NaPtPS4 (I4/mcm)

NaPtPS4 was modelled from NaPdPS4 (I4/mcm) by replacing Pd by Pt.

The geometry is from r2SCAN (our DFT code, 500 eV cutoff) under symmetry constraints. Values from the hybrid HSE06 (our DFT code), PBEsol (our DFT code) and the machine-learned potential MACE-MPA-0 follow a separate relaxation.

Computing times, on virtual CPUs of a shared AMD EPYC server
Method | k-points | One run
r2SCAN (our DFT code) | 5×5×5 | 76 s on 1 CPU
PBEsol (our DFT code) | 5×5×5 | 41 s on 1 CPU
r2SCAN+D3(BJ)-ATM (our DFT code) | 5×5×5 | 27 s on 1 CPU
HSE06 (our DFT code) | 2×2×2 | 44 s on 1 CPU
HSE12 (VASP) | 2×2×2 | not given
MACE-MPA-0 | n/a | under 1 s on 1 CPU
One run is the wall time to compute the 14-atom cell from scratch, at fixed geometry with those k-points, plus any analysis of its bands, orbitals and charges, which differs between methods. Semilocal runs correct the energies, forces and stresses of HSE06 (our DFT code) and HSE12 (VASP) for a coarse k-mesh, and a single run's time leaves them out.

Spin-orbit coupling is left out of the properties listed below, though the crystal holds Pt. The formation energy's elemental references include orthorhombic P and the S8 molecule. The HSE06 k-mesh is coarse, which can put its gap about 0.05 eV off.

data_NaPtPS4
_symmetry_space_group_name_H-M 'I4/mcm'
_symmetry_Int_Tables_number 140
_cell_length_a 7.318
_cell_length_b 7.318
_cell_length_c 12.446
_cell_angle_alpha 90
_cell_angle_beta 90
_cell_angle_gamma 90
loop_
_atom_site_label
_atom_site_fract_x
_atom_site_fract_y
_atom_site_fract_z
Na1 0 0 0.25
P1 0 0.5 0.25
S1 0.3508 0.1492 0.1403
Pt1 0 0.5 0

Na has 8 S at 3.11 Å; P has 4 S at 2.06 Å; Pt has 4 S at 2.33 Å.

At 0 K, r2SCAN finds no imaginary vibration at the zone centre.

Property | r2SCAN | HSE06 | PBEsol | MACE-MPA-0
Band gap (eV) | 1.73 | 2.70 | 1.39 | n/a
Formation energy (eV/atom) | −0.688 | −0.693 | −0.582 | −0.542
Volume per atom (Å³) | 23.80 | 24.52 | 23.11 | 24.20
Mean static permittivity | 7.5 | n/a | 8.1 | n/a
Bulk modulus (GPa) | n/a | 22 | 24 | 25
Harmonic-mean electron mass (m_e) | 0.557 | 0.575 | 0.538 | n/a
Harmonic-mean hole mass (m_e) | 1.44 | 1.38 | 1.36 | n/a

In r2SCAN the gap is indirect; the valence edge is mainly S p and Pt d; the conduction edge is mainly S p and Pt d.